Relaxed structures: RhNiAl2

In RhNiAl2, one Al atom in 12 (site 1 of 2) was replaced by Si, Fe or Ge. All runs used one cell of 24 atoms, in which the atoms and the lattice relaxed.

RhNiAl2 (P4/mmm), relaxed in r2SCAN:
{"group": "P4/mmm", "cell": {"a": 4.024, "c": 9.353}, "sites": [["Al", "2e", 0, 0.5, 0.5], ["Al", "4i", 0, 0.5, 0.1665], ["Ni", "1a", 0, 0, 0], ["Ni", "2h", 0.5, 0.5, 0.3291], ["Rh", "1c", 0.5, 0.5, 0], ["Rh", "2g", 0, 0, 0.3353]]}

RhNiAl2 (P4/mmm), relaxed in PBEsol:
{"group": "P4/mmm", "cell": {"a": 4.016, "c": 9.355}, "sites": [["Al", "2e", 0, 0.5, 0.5], ["Al", "4i", 0, 0.5, 0.1666], ["Ni", "1a", 0, 0, 0], ["Ni", "2h", 0.5, 0.5, 0.3288], ["Rh", "1c", 0.5, 0.5, 0], ["Rh", "2g", 0, 0, 0.3356]]}

Si substituting for Al (site 1 of 2) in RhNiAl2 (P4/mmm), 1 in 12, relaxed in r2SCAN:
{"group": "Fmmm", "cell": {"a": 8.063, "b": 8.074, "c": 18.507}, "sites": [["Al", "4a", 0, 0, 0], ["Al", "8e", 0.25, 0.25, 0], ["Al", "8i", 0, 0, 0.1651], ["Al", "8i", 0, 0, 0.3319], ["Al", "16j", 0.25, 0.25, 0.1661], ["Ni", "8d", 0.25, 0, 0.25], ["Ni", "16m", 0, 0.2461, 0.4176], ["Rh", "8c", 0, 0.25, 0.25], ["Rh", "16n", 0.245, 0, 0.4194], ["Si", "4b", 0, 0, 0.5]]}

Si substituting for Al (site 1 of 2) in RhNiAl2 (P4/mmm), 1 in 12, relaxed in PBEsol:
{"group": "Fmmm", "cell": {"a": 8.044, "b": 8.059, "c": 18.524}, "sites": [["Al", "4a", 0, 0, 0], ["Al", "8e", 0.25, 0.25, 0], ["Al", "8i", 0, 0, 0.1651], ["Al", "8i", 0, 0, 0.3319], ["Al", "16j", 0.25, 0.25, 0.1661], ["Ni", "8d", 0.25, 0, 0.25], ["Ni", "16m", 0, 0.2462, 0.4173], ["Rh", "8c", 0, 0.25, 0.25], ["Rh", "16n", 0.2449, 0, 0.4196], ["Si", "4b", 0, 0, 0.5]]}

Fe substituting for Al (site 1 of 2) in RhNiAl2 (P4/mmm), 1 in 12, spin-polarized, relaxed in r2SCAN:
{"group": "Fmmm", "cell": {"a": 8.014, "b": 8.038, "c": 18.798}, "sites": [["Al", "4a", 0, 0, 0], ["Al", "8e", 0.25, 0.25, 0], ["Al", "8i", 0, 0, 0.1666], ["Al", "8i", 0, 0, 0.3337], ["Al", "16j", 0.25, 0.25, 0.1668], ["Fe", "4b", 0, 0, 0.5], ["Ni", "8c", 0, 0.25, 0.25], ["Ni", "16n", 0.2489, 0, 0.4155], ["Rh", "8d", 0.25, 0, 0.25], ["Rh", "16m", 0, 0.2487, 0.0833]]}

Fe substituting for Al (site 1 of 2) in RhNiAl2 (P4/mmm), 1 in 12, spin-polarized, relaxed in PBEsol:
{"group": "Fmmm", "cell": {"a": 7.959, "b": 7.98, "c": 18.935}, "sites": [["Al", "4a", 0, 0, 0], ["Al", "8e", 0.25, 0.25, 0], ["Al", "8i", 0, 0, 0.1665], ["Al", "8i", 0, 0, 0.3339], ["Al", "16j", 0.25, 0.25, 0.1667], ["Fe", "4b", 0, 0, 0.5], ["Ni", "8c", 0, 0.25, 0.25], ["Ni", "16n", 0.2488, 0, 0.4156], ["Rh", "8d", 0.25, 0, 0.25], ["Rh", "16m", 0, 0.2493, 0.083]]}

Ge substituting for Al (site 1 of 2) in RhNiAl2 (P4/mmm), 1 in 12, relaxed in r2SCAN:
{"group": "Fmmm", "cell": {"a": 8.079, "b": 8.093, "c": 18.591}, "sites": [["Al", "4a", 0, 0, 0], ["Al", "8e", 0.25, 0.25, 0], ["Al", "8i", 0, 0, 0.1659], ["Al", "8i", 0, 0, 0.3314], ["Al", "16j", 0.25, 0.25, 0.1668], ["Ge", "4b", 0, 0, 0.5], ["Ni", "8c", 0, 0.25, 0.25], ["Ni", "16n", 0.2485, 0, 0.4149], ["Rh", "8d", 0.25, 0, 0.25], ["Rh", "16m", 0, 0.2482, 0.418]]}

Ge substituting for Al (site 1 of 2) in RhNiAl2 (P4/mmm), 1 in 12, relaxed in PBEsol:
{"group": "Fmmm", "cell": {"a": 8.064, "b": 8.076, "c": 18.587}, "sites": [["Al", "4a", 0, 0, 0], ["Al", "8e", 0.25, 0.25, 0], ["Al", "8i", 0, 0, 0.1659], ["Al", "8i", 0, 0, 0.3315], ["Al", "16j", 0.25, 0.25, 0.1668], ["Ge", "4b", 0, 0, 0.5], ["Ni", "8c", 0, 0.25, 0.25], ["Ni", "16n", 0.2485, 0, 0.4148], ["Rh", "8d", 0.25, 0, 0.25], ["Rh", "16m", 0, 0.2481, 0.4182]]}
